Tetragonal CaAg6Sb2 from first principles

CaAg6Sb2 was modelled from SrAg6Sn2 (P4/mmm) by replacing Sr by Ca, then replacing Sn by Sb.

Our DFT code relaxed the cell in r2SCAN, with our DFT code's soft PAW datasets, plane waves to 500 eV, Gaussian smearing of 0.1 eV. A copy was also relaxed with the hybrid HSE06 (our DFT code), PBEsol (our DFT code) and the hybrid HSEsol+SOC (our DFT code).

Computing times, on virtual CPUs of a shared AMD EPYC server
Method | k-points | One run
r2SCAN (our DFT code) | 7×7×3 | 46 s on 1 CPU
PBEsol (our DFT code) | 7×7×3 | 17 s on 1 CPU
r2SCAN+SOC (our DFT code) | 7×7×3 | 67 s on 2 CPUs
r2SCAN-L (VASP) | 7×7×3 | not given
HSE06 (our DFT code) | 7×7×3 | 40 s on 6 CPUs
HSEsol+SOC (our DFT code) | 7×7×3 | 2.3 min on 16 CPUs
One run is the wall time to compute the 9-atom cell from scratch, at fixed geometry with those k-points, plus any analysis of its bands, orbitals and charges, which differs between methods.

HSE06 tends to make a metal's bands too wide and its moments too large, so a GGA is often nearer to measurement. HSEsol+SOC tends to make a metal's bands too wide and its moments too large, so a GGA is often nearer to measurement. HSEsol is HSE06's screened hybrid on PBEsol in place of PBE. The density of states is a broadened average over interpolated bands, and can be 20% or more from the value at the Fermi level itself.

The crystal is tetragonal, P4/mmm (No. 123), with a = 4.277 Å, c = 10.642 Å. Its sites are Ca 1a (0, 0, 0); Ag 1b (0, 0, 1/2), 1d (1/2, 1/2, 1/2), 4i (0, 1/2, 0.3184); Sb 2h (1/2, 1/2, 0.1412).

Formation energy (eV/atom): r2SCAN gives −0.188, HSE06 gives −0.190, PBEsol gives −0.169
Volume per atom (Å³): r2SCAN gives 21.63, HSE06 gives 21.97, PBEsol gives 20.73, HSEsol+SOC gives 20.99
Bulk modulus (GPa): r2SCAN gives 66, HSE06 gives 59, PBEsol gives 75
Density of states at E_F (states/eV per atom): r2SCAN gives 0.31, HSE06 gives 0.29, PBEsol gives 0.33, HSEsol+SOC gives 0.29
Shear modulus (GPa): r2SCAN gives 18, HSE06 gives 16, PBEsol gives 21
Debye temperature from elasticity (K): r2SCAN gives 182, HSE06 gives 173, PBEsol gives 196

It has no band gap in r2SCAN, and the states at the Fermi level are mainly Sb p and Ag s. It has none in HSE06 or HSEsol+SOC either. With 9×9×4 k-points in place of 7×7×3, r2SCAN gives a shear modulus of 14 GPa and a Debye temperature from elasticity of 162 K.

At 0 K, PBEsol finds no imaginary vibration at the zone centre.